AgMnZnAsTe4 (I-4)

This crystal was modelled from AgCu2AsTe4 (I-42m) by replacing Cu by Li, then replacing 50% of the Li by Mn in an ordered pattern, then replacing Li by Zn.

The geometry is from r2SCAN (VASP, 520 eV cutoff) under symmetry constraints. Single-point runs followed with G0W0@HSE06 (VASP). Values from PBEsol (Quantum ESPRESSO) follow a separate relaxation.

Computing times, on virtual CPUs of a shared Intel Xeon server
Method | k-points | One run
r2SCAN (VASP) | 8×8×8 | not given
PBEsol (Quantum ESPRESSO) | 8×8×8 | 6.6 min on 16 CPUs
HSE06 (VASP) | 5×5×5 | not given
G0W0@HSE06 (VASP) | 2×2×2 | not given
evGW0@r2SCAN (VASP) | 2×2×2 | not given
PBEsol+DMFT (w2dynamics) | 6×6×6 | not given
One run is the wall time to compute the 8-atom cell from scratch, at fixed geometry with those k-points, plus any analysis of its bands, orbitals and charges, which differs between methods. DMFT's k-points and times are for primitive cells, which can have fewer atoms, and one run covers its bands and all the iterations of its loop.

The G0W0@HSE06 gap is rough, as its basis and k-mesh aren't fully converged. Spin-orbit coupling is left out of the properties listed below, though the crystal holds Te. The formation energy's elemental references include antiferromagnetic fcc Mn. The spins were started parallel, and another order may lie lower.

{"space_group": "I-4 (No. 82)", "abc_angstrom": [6.36, 6.36, 12.565], "angles": [90, 90, 90], "sites": [["Mn", "2d", 0.5, 0, 0.25], ["Zn", "2c", 0, 0.5, 0.25], ["As", "2b", 0, 0, 0.5], ["Ag", "2a", 0, 0, 0], ["Te", "8g", 0.2434, 0.2536, 0.1317]]}

Property | r2SCAN | G0W0@HSE06 | PBEsol
Band gap (eV) | 0.71 | 1.42 | 0.25
Formation energy (eV/atom) | −0.222 | n/a | 0.012
Spin moment per atom (μB) | 0.62 | n/a | 0.62
Volume per atom (Å³) | 31.77 | n/a | 30.56

In r2SCAN the valence edge is mainly Te p; the conduction edge is mainly As p and Mn d. The self-consistent evGW0@r2SCAN in the program VASP gives a band gap of 1.37 eV. Dynamical mean-field theory (PBEsol+DMFT in w2dynamics; U = 6 eV and J = 0.76 eV on Mn d; a static U of 2 eV on As p and 2 eV on Te p) describes the paramagnet at 600 K. Such results depend on U and J, and a gap is typically 0.6 eV off. The paramagnet is an insulator, whose states are 7% Mn d just below the gap and 2% just above. It has a gap of about 1.1 eV and unscreened d moments of up to 4.8 μB.

At 0 K, the machine-learned potential PET-OMat-S finds no imaginary vibration in a supercell of 64 atoms.